Relaxed structures: Ir8Co

One point defect at a time was put into Ir8Co: Ir vacancy (next to 2 Co and 10 Ir); Co-on-Ir antisite (next to 2 Co and 10 Ir); Ir vacancy (next to 1 Co and 11 Ir). The perfect cell has 27 atoms. Its lattice was held, and the atoms relaxed.

A neutral Ir vacancy (next to 2 Co and 10 Ir) in Ir8Co (I4/mmm), 27-atom cell, spin-polarized, relaxed in r2SCAN:
{"group": "Fmm2", "cell": {"a": 11.424, "b": 11.426, "c": 11.424}, "sites": [["Co", "4a", 0, 0, 0.9976], ["Co", "8c", 0, 0.166, 0.5008], ["Ir", "4a", 0, 0, 0.3363], ["Ir", "8c", 0, 0.1643, 0.8304], ["Ir", "8c", 0, 0.1688, 0.1671], ["Ir", "8d", 0.1643, 0, 0.8323], ["Ir", "8d", 0.167, 0, 0.5019], ["Ir", "8d", 0.168, 0, 0.1665], ["Ir", "16e", 0.1655, 0.165, 0.6667], ["Ir", "16e", 0.166, 0.167, 0.3347], ["Ir", "16e", 0.166, 0.1664, 0.9993]]}

A neutral Ir vacancy (next to 2 Co and 10 Ir) in Ir8Co (I4/mmm), 27-atom cell, spin-polarized, relaxed in PBEsol:
{"group": "Fmm2", "cell": {"a": 11.383, "b": 11.384, "c": 11.383}, "sites": [["Co", "4a", 0, 0, 0.0034], ["Co", "8c", 0, 0.1673, 0.5003], ["Ir", "4a", 0, 0, 0.6627], ["Ir", "8c", 0, 0.1643, 0.1683], ["Ir", "8c", 0, 0.169, 0.8338], ["Ir", "8d", 0.1643, 0, 0.1671], ["Ir", "8d", 0.1649, 0, 0.4978], ["Ir", "8d", 0.1681, 0, 0.8335], ["Ir", "16e", 0.1645, 0.1649, 0.3339], ["Ir", "16e", 0.1654, 0.1666, 0.0004], ["Ir", "16e", 0.166, 0.1671, 0.6652]]}

A neutral Co-on-Ir antisite (next to 2 Co and 10 Ir) in Ir8Co (I4/mmm), 27-atom cell, spin-polarized, relaxed in r2SCAN:
{"group": "Fmm2", "cell": {"a": 11.424, "b": 11.426, "c": 11.424}, "sites": [["Co", "4a", 0, 0, 0.6655], ["Co", "4a", 0, 0, 0.9985], ["Co", "8c", 0, 0.1654, 0.5013], ["Ir", "4a", 0, 0, 0.3351], ["Ir", "8c", 0, 0.1661, 0.8325], ["Ir", "8c", 0, 0.168, 0.1662], ["Ir", "8d", 0.1649, 0, 0.8332], ["Ir", "8d", 0.1654, 0, 0.5011], ["Ir", "8d", 0.1668, 0, 0.1662], ["Ir", "16e", 0.165, 0.1656, 0.6661], ["Ir", "16e", 0.166, 0.1669, 0.3342], ["Ir", "16e", 0.1661, 0.1665, 0.9995]]}

A neutral Co-on-Ir antisite (next to 2 Co and 10 Ir) in Ir8Co (I4/mmm), 27-atom cell, spin-polarized, relaxed in PBEsol:
{"group": "Fmm2", "cell": {"a": 11.383, "b": 11.384, "c": 11.383}, "sites": [["Co", "4a", 0, 0, 0.001], ["Co", "4a", 0, 0, 0.3324], ["Co", "8c", 0, 0.1668, 0.5002], ["Ir", "4a", 0, 0, 0.6651], ["Ir", "8c", 0, 0.1661, 0.1663], ["Ir", "8c", 0, 0.1671, 0.8344], ["Ir", "8d", 0.1637, 0, 0.4988], ["Ir", "8d", 0.1648, 0, 0.1667], ["Ir", "8d", 0.1669, 0, 0.834], ["Ir", "16e", 0.1643, 0.1655, 0.3342], ["Ir", "16e", 0.1657, 0.1666, 0.0002], ["Ir", "16e", 0.166, 0.1669, 0.6658]]}

A neutral Ir vacancy (next to 1 Co and 11 Ir) in Ir8Co (I4/mmm), 27-atom cell, spin-polarized, relaxed in r2SCAN:
{"group": "Imm2", "cell": {"a": 8.078, "b": 11.426, "c": 8.078}, "sites": [["Co", "2a", 0, 0, 0.0007], ["Co", "4d", 0, 0.3331, 0.9992], ["Ir", "2a", 0, 0, 0.6623], ["Ir", "4c", 0.168, 0.5, 0.1649], ["Ir", "4c", 0.1694, 0.5, 0.5026], ["Ir", "4c", 0.1702, 0.5, 0.8343], ["Ir", "4d", 0, 0.3316, 0.3327], ["Ir", "4d", 0, 0.3333, 0.6694], ["Ir", "8e", 0.1639, 0.1662, 0.1673], ["Ir", "8e", 0.1652, 0.1674, 0.8342], ["Ir", "8e", 0.166, 0.1646, 0.4982]]}

A neutral Ir vacancy (next to 1 Co and 11 Ir) in Ir8Co (I4/mmm), 27-atom cell, spin-polarized, relaxed in PBEsol:
{"group": "Imm2", "cell": {"a": 8.049, "b": 11.384, "c": 8.049}, "sites": [["Co", "2a", 0, 0, 0.0012], ["Co", "4d", 0, 0.3332, 0.0006], ["Ir", "2a", 0, 0, 0.337], ["Ir", "4c", 0.167, 0.5, 0.8358], ["Ir", "4c", 0.1701, 0.5, 0.1652], ["Ir", "4c", 0.1703, 0.5, 0.4975], ["Ir", "4d", 0, 0.3316, 0.6678], ["Ir", "4d", 0, 0.3331, 0.3301], ["Ir", "8e", 0.1629, 0.1654, 0.8331], ["Ir", "8e", 0.1645, 0.1673, 0.1652], ["Ir", "8e", 0.1664, 0.1646, 0.5016]]}
